Magnetic moments of K2NaCr8O17 (Cm)

The starting structure is that of K3Ti8O17 (Cm), with Ti replaced by Cr, and the K on one of its sites replaced by Na.

Method
VASP relaxed the atoms and the lattice in PBE+U, with PBE PAW potentials (O, Na_pv, K_sv, Cr_pv), a 520 eV cutoff, Gaussian smearing of 0.05 eV, U = 3.7 eV on Cr d and 6×6×2 k-points along the computed cell's own vectors. r2SCAN was run once at that geometry, with no U, from the same starting spins. Its potential for Cr has the 3p shell in the core. The spins are collinear and spin–orbit coupling is left out, so no moment has an orbital part. An atom's moment is the part within a sphere round it, so the atoms' moments needn't add up to the cell's. In a test, such moments on V to Ni lay typically 0.2 to 0.4 μB from measured ordered moments. In a test, a search of spin orders like the one below ended with antiparallel spins for three in four known antiferromagnets, and with parallel ones for seven in eight ferromagnets.

Computing times, on virtual CPUs of a shared Intel Xeon server
Method | k-points | Work | Runs | Total CPU time
PBE+U (VASP) | 6×6×2 | 1 cell of 28 atoms, relaxed | 11 | 27 h
r2SCAN (VASP) | 6×6×2 | 1 cell of 28 atoms, fixed geometry | 1 | 4 h
A total includes any relaxation, mostly from another method's geometry, and further runs for band edges, spin states, other properties or references, whose cells and meshes can differ.

In a metal, r2SCAN tends to overstate moments. The PBE+U formation energy is against the pure elements, each relaxed by the same method but with no U on Cr. It includes the fitted corrections of Wang et al. (2021) that the Materials Project uses: −0.687 eV for each O and −1.999 eV for each Cr. In a test on known compounds, such values lay typically 0.05 eV per atom from measured enthalpies, and over 0.18 in one case of ten. It doesn't show whether the crystal is stable against other compounds.

Structure
The crystal is monoclinic (Cm). Its 28-atom cell in JSON:
{"lattice_angstrom": [[0.0, -3.8637, 0.0], [-7.6758, 1.9319, 0.0129], [1.1028, 0.0, -11.8203]], "species": ["O", "O", "O", "O", "O", "O", "O", "O", "O", "O", "O", "O", "O", "O", "O", "O", "O", "Na", "K", "K", "Cr", "Cr", "Cr", "Cr", "Cr", "Cr", "Cr", "Cr"], "fractional": [[0.8266, 0.6532, 0.0591], [0.1646, 0.3291, 0.9257], [0.728, 0.4561, 0.5632], [0.2756, 0.5512, 0.4302], [0.6411, 0.2822, 0.0868], [0.3565, 0.7129, 0.9097], [0.6897, 0.3794, 0.3173], [0.312, 0.6239, 0.68], [0.8949, 0.7899, 0.5348], [0.1081, 0.2161, 0.4599], [0.9975, 0.995, 0.0037], [0.8491, 0.6982, 0.2867], [0.1498, 0.2995, 0.699], [0.7703, 0.5406, 0.8166], [0.2292, 0.4584, 0.1767], [0.9382, 0.8763, 0.7869], [0.0674, 0.1347, 0.2232], [0.5523, 0.1047, 0.8687], [0.4431, 0.8862, 0.1801], [0.5164, 0.0328, 0.5529], [0.8402, 0.6804, 0.6751], [0.1606, 0.3213, 0.3212], [0.7555, 0.5109, 0.1657], [0.2425, 0.4851, 0.8264], [0.8846, 0.7693, 0.9207], [0.113, 0.2261, 0.0741], [0.8032, 0.6063, 0.4239], [0.203, 0.406, 0.5707]]}

Spin moments in μB, in the same order of atoms:
PBE+U: −0.25 −0.20 −0.08 −0.08 −0.15 −0.16 −0.09 −0.07 −0.20 −0.08 −0.13 −0.19 −0.22 −0.07 −0.06 −0.23 −0.26 0.00 0.00 0.00 2.82 2.34 2.22 2.29 2.41 2.71 2.41 2.30
r2SCAN: −0.21 −0.16 −0.05 −0.05 −0.08 −0.11 −0.06 −0.04 −0.16 −0.11 −0.01 −0.14 −0.19 −0.03 −0.02 −0.16 −0.22 0.00 0.00 0.00 2.63 2.32 2.08 2.18 2.30 2.49 2.32 2.27

Results
Property | Method and value
Net spin moment of the 28-atom cell | PBE+U gives 17.00 μB, r2SCAN gives 17.00 μB
Formation energy | PBE+U gives −2.027 eV/atom
Volume | PBE+U gives 12.52 Å³ per atom

In PBE+U the state given has parallel spins, and no gap or one of under 0.1 eV. Its spins started with sizes of 4 μB on Cr. The crystal was first relaxed from a start with parallel spins, and two other patterns of signs were then tried at that geometry. The first state is the one given. The nearest other had antiparallel spins that don't cancel, with a net moment of 1.33 μB for this cell, and lay 109 meV per atom of Cr above it. An order that wasn't tried may lie lower. The relaxation kept the symmetry of the atoms and their starting spins. Any distortions of under 0.02 Å were then averaged out.